Relaxed structures: Nb4As3P

Biaxial strain was applied to Nb4As3P in the (010) plane. Positive strain is tensile. Indices refer to the conventional cell of the ordered crystal (C2). On the tetragonal axes of the simpler crystal in which P and As aren't told apart, (010) is of the type {001}. The atoms and the rest of the lattice relaxed, so that the only stress is the imposed one.

Nb4As3P (C2), -1.6% biaxial strain in the (010) plane, relaxed in r2SCAN (VASP):
{"group": "C2", "cell": {"a": 4.77, "b": 11.853, "c": 4.772, "beta": 90.23}, "sites": [["As", "2b", 0, 0.5842, 0.5], ["As", "4c", 0.2477, 0.8334, 0.2521], ["Nb", "2a", 0, 0.5012, 0], ["Nb", "2b", 0, 0.0019, 0.5], ["Nb", "4c", 0.2448, 0.2471, 0.245], ["P", "2a", 0, 0.0823, 0]]}

Nb4As3P (C2), -1.6% biaxial strain in the (010) plane, relaxed in PBEsol (GPAW):
{"group": "C2", "cell": {"a": 4.745, "b": 11.697, "c": 4.746, "beta": 90.26}, "sites": [["As", "2b", 0, 0.584, 0.5], ["As", "4c", 0.2474, 0.8332, 0.2524], ["Nb", "2a", 0, 0.5014, 0], ["Nb", "2b", 0, 0.0021, 0.5], ["Nb", "4c", 0.2446, 0.2474, 0.2448], ["P", "2a", 0, 0.0819, 0]]}

Nb4As3P (C2), -0.8% biaxial strain in the (010) plane, relaxed in r2SCAN (VASP):
{"group": "C2", "cell": {"a": 4.809, "b": 11.759, "c": 4.811, "beta": 90.23}, "sites": [["As", "2b", 0, 0.5837, 0.5], ["As", "4c", 0.2477, 0.833, 0.2521], ["Nb", "2a", 0, 0.5016, 0], ["Nb", "2b", 0, 0.0022, 0.5], ["Nb", "4c", 0.2447, 0.2475, 0.2449], ["P", "2a", 0, 0.082, 0]]}

Nb4As3P (C2), -0.8% biaxial strain in the (010) plane, relaxed in PBEsol (GPAW):
{"group": "C2", "cell": {"a": 4.783, "b": 11.6, "c": 4.784, "beta": 90.26}, "sites": [["As", "2b", 0, 0.5835, 0.5], ["As", "4c", 0.2474, 0.8327, 0.2524], ["Nb", "2a", 0, 0.5018, 0], ["Nb", "2b", 0, 0.0025, 0.5], ["Nb", "4c", 0.2444, 0.2478, 0.2447], ["P", "2a", 0, 0.0816, 0]]}

Nb4As3P (C2), +0.8% biaxial strain in the (010) plane, relaxed in r2SCAN (VASP):
{"group": "C2", "cell": {"a": 4.887, "b": 11.587, "c": 4.888, "beta": 90.23}, "sites": [["As", "2b", 0, 0.5829, 0.5], ["As", "4c", 0.2476, 0.8322, 0.2521], ["Nb", "2a", 0, 0.5022, 0], ["Nb", "2b", 0, 0.0028, 0.5], ["Nb", "4c", 0.2443, 0.2483, 0.2447], ["P", "2a", 0, 0.0817, 0]]}

Nb4As3P (C2), +0.8% biaxial strain in the (010) plane, relaxed in PBEsol (GPAW):
{"group": "C2", "cell": {"a": 4.86, "b": 11.424, "c": 4.861, "beta": 90.26}, "sites": [["As", "2b", 0, 0.5826, 0.5], ["As", "4c", 0.2473, 0.8318, 0.2524], ["Nb", "2a", 0, 0.5026, 0], ["Nb", "2b", 0, 0.0032, 0.5], ["Nb", "4c", 0.2441, 0.2487, 0.2446], ["P", "2a", 0, 0.0811, 0]]}

Nb4As3P (C2), +1.6% biaxial strain in the (010) plane, relaxed in r2SCAN (VASP):
{"group": "C2", "cell": {"a": 4.926, "b": 11.508, "c": 4.927, "beta": 90.23}, "sites": [["As", "2b", 0, 0.5826, 0.5], ["As", "4c", 0.2475, 0.8319, 0.2521], ["Nb", "2a", 0, 0.5025, 0], ["Nb", "2b", 0, 0.003, 0.5], ["Nb", "4c", 0.2442, 0.2486, 0.2446], ["P", "2a", 0, 0.0815, 0]]}

Nb4As3P (C2), +1.6% biaxial strain in the (010) plane, relaxed in PBEsol (GPAW):
{"group": "C2", "cell": {"a": 4.899, "b": 11.343, "c": 4.9, "beta": 90.26}, "sites": [["As", "2b", 0, 0.5822, 0.5], ["As", "4c", 0.2472, 0.8315, 0.2523], ["Nb", "2a", 0, 0.5029, 0], ["Nb", "2b", 0, 0.0035, 0.5], ["Nb", "4c", 0.244, 0.2491, 0.2445], ["P", "2a", 0, 0.0809, 0]]}

Nb4As3P (C2), +1.6% biaxial strain in the (010) plane, other dimensions held, relaxed in r2SCAN (VASP):
{"group": "C2", "cell": {"a": 4.926, "b": 11.67, "c": 4.927, "beta": 90.23}, "sites": [["As", "2b", 0, 0.583, 0.5], ["As", "4c", 0.2477, 0.8322, 0.252], ["Nb", "2a", 0, 0.5022, 0], ["Nb", "2b", 0, 0.0027, 0.5], ["Nb", "4c", 0.2443, 0.2482, 0.2447], ["P", "2a", 0, 0.0818, 0]]}

Nb4As3P (C2), +1.6% biaxial strain in the (010) plane, other dimensions held, relaxed in PBEsol (GPAW):
{"group": "C2", "cell": {"a": 4.899, "b": 11.509, "c": 4.9, "beta": 90.26}, "sites": [["As", "2b", 0, 0.5827, 0.5], ["As", "4c", 0.2473, 0.8319, 0.2523], ["Nb", "2a", 0, 0.5025, 0], ["Nb", "2b", 0, 0.0031, 0.5], ["Nb", "4c", 0.244, 0.2486, 0.2445], ["P", "2a", 0, 0.0813, 0]]}
